Relaxed structures: TaSiC2

In TaSiC2, every Ta atom was replaced by Ti, V, Zr or Nb. Each began in the structure of TaSiC2, and the atoms and the lattice relaxed within its symmetry.

VSiC2 (P3m1), relaxed in PBE (VASP):
{"group": "P3m1", "cell": {"a": 3.114, "c": 15.833}, "sites": [["C", "1a", 0, 0, 0.0454], ["C", "1a", 0, 0, 0.712], ["C", "1b", "1/3", "2/3", 0.3785], ["C", "1b", "1/3", "2/3", 0.8711], ["C", "1c", "2/3", "1/3", 0.2045], ["C", "1c", "2/3", "1/3", 0.5358], ["Si", "1a", 0, 0, 0.1682], ["Si", "1a", 0, 0, 0.8343], ["Si", "1b", "1/3", "2/3", 0.5012], ["V", "1b", "1/3", "2/3", 0.9984], ["V", "1c", "2/3", "1/3", 0.3317], ["V", "1c", "2/3", "1/3", 0.6652]]}

ZrSiC2 (P3m1), relaxed in PBE (VASP):
{"group": "P3m1", "cell": {"a": 3.331, "c": 16.825}, "sites": [["C", "1a", 0, 0, 0.0534], ["C", "1a", 0, 0, 0.7181], ["C", "1b", "1/3", "2/3", 0.3862], ["C", "1b", "1/3", "2/3", 0.8649], ["C", "1c", "2/3", "1/3", 0.2006], ["C", "1c", "2/3", "1/3", 0.5292], ["Si", "1a", 0, 0, 0.167], ["Si", "1a", 0, 0, 0.8317], ["Si", "1b", "1/3", "2/3", 0.4967], ["Zr", "1b", "1/3", "2/3", 0.9993], ["Zr", "1c", "2/3", "1/3", 0.3353], ["Zr", "1c", "2/3", "1/3", 0.664]]}

NbSiC2 (P3m1), relaxed in PBE (VASP):
{"group": "P3m1", "cell": {"a": 3.213, "c": 16.667}, "sites": [["C", "1a", 0, 0, 0.0509], ["C", "1a", 0, 0, 0.7169], ["C", "1b", "1/3", "2/3", 0.3836], ["C", "1b", "1/3", "2/3", 0.8669], ["C", "1c", "2/3", "1/3", 0.2008], ["C", "1c", "2/3", "1/3", 0.5309], ["Nb", "1b", "1/3", "2/3", 0.9977], ["Nb", "1c", "2/3", "1/3", 0.3312], ["Nb", "1c", "2/3", "1/3", 0.6638], ["Si", "1a", 0, 0, 0.1685], ["Si", "1a", 0, 0, 0.8339], ["Si", "1b", "1/3", "2/3", 0.5011]]}

VSiC2 (P3m1), held on the lattice of TaSiC2, spin-polarized, relaxed in PBE (VASP):
{"group": "P3m1", "cell": {"a": 3.217, "c": 16.664}, "sites": [["C", "1a", 0, 0, 0.045], ["C", "1a", 0, 0, 0.7113], ["C", "1b", "1/3", "2/3", 0.3784], ["C", "1b", "1/3", "2/3", 0.8708], ["C", "1c", "2/3", "1/3", 0.2044], ["C", "1c", "2/3", "1/3", 0.5364], ["Si", "1a", 0, 0, 0.1683], ["Si", "1a", 0, 0, 0.8345], ["Si", "1b", "1/3", "2/3", 0.5011], ["V", "1b", "1/3", "2/3", 0.9982], ["V", "1c", "2/3", "1/3", 0.3323], ["V", "1c", "2/3", "1/3", 0.6656]]}
